Crystal record: Al2In2P2AsSb (P1)

This crystal was modelled from In4P2AsSb (I-4; itself made from InP by substitution) by replacing 50% of the In by Al in an ordered pattern.

How was it computed?
We optimised the atoms and lattice with plane-wave HSE06 in our DFT code. We then ran G0W0@HSE06 (VASP) on the result.

Computing times, on virtual CPUs of a shared AMD EPYC server
Method | k-points | One run
HSE06 (our DFT code) | 4×4×4 | 93 s on 2 CPUs
r2SCAN (our DFT code) | 6×6×6 | 3.3 min on 1 CPU
LAK (VASP) | 6×6×6 | not given
M08-HX (VASP) | 4×4×4 | not given
G0W0@HSE06 (VASP) | 3×3×3 | not given
evGW0@r2SCAN (VASP) | 3×3×3 | not given
One run is the wall time to compute the 8-atom cell from scratch, at fixed geometry with those k-points, plus any analysis of its bands, orbitals and charges, which differs between methods. Semilocal runs correct the energies, forces and stresses of HSE06 (our DFT code) for a coarse k-mesh, and a single run's time leaves them out.

The G0W0@HSE06 gap is rough, as its basis and k-mesh aren't fully converged. Spin-orbit coupling is left out of the properties listed below, though the crystal holds Sb. The formation energy's elemental references include orthorhombic P.

What does the calculation predict?
Property | Method and value
Band gap (eV) | HSE06 gives 1.54, G0W0@HSE06 gives 1.73
Formation energy (eV/atom) | HSE06 gives −0.427
Volume per atom (Å³) | HSE06 gives 25.55

In HSE06 the gap is direct. The self-consistent evGW0@r2SCAN in the program VASP gives a band gap of 1.67 eV. M08-HX typically makes a semiconductor's gap 2.1 eV too wide. The hybrid M08-HX in the program VASP disagrees on the band gap, giving 3.45 eV. SOGGA in the program VASP disagrees on the formation energy, giving −0.207 eV/atom. The tight-binding model GFN1-xTB has no result, as it failed a test of convergence.

What is known of its stability?
At 0 K, HSE06 finds no imaginary vibration at the zone centre.

Where are the atoms?
The crystal is triclinic (P1). Its primitive cell in fractional coordinates:
a, b, c = 7.175, 7.214, 7.158 Å; α, β, γ = 131.45°, 131.34°, 70.97°
P 0.7757 0.2496 0.5252
P 0.9986 0.024 0.0226
As 0.4986 0.4755 0.9742
In 0.6511 0.6193 0.5143
In 0.3848 0.8929 0.034
Al 0.1077 0.1437 0.4906
Al 0.8601 0.3454 0.966
Sb 0.2234 0.7496 0.473